Relaxed structures: In2GaAlAs4

In In2GaAlAs4, every As atom was replaced by N, P or Sb. Each began in the structure of In2GaAlAs4, and the atoms and the lattice relaxed within its symmetry.

In2GaAlP4 (P3m1), held on the lattice of In2GaAlAs4, relaxed in PBE:
{"group": "P3m1", "cell": {"a": 4.203, "c": 13.881}, "sites": [["Al", "1a", 0, 0, 0.2445], ["Ga", "1c", "2/3", "1/3", 0.009], ["In", "1a", 0, 0, 0.7563], ["In", "1c", "2/3", "1/3", 0.4927], ["P", "1a", 0, 0, 0.4224], ["P", "1a", 0, 0, 0.9509], ["P", "1c", "2/3", "1/3", 0.1891], ["P", "1c", "2/3", "1/3", 0.6861]]}
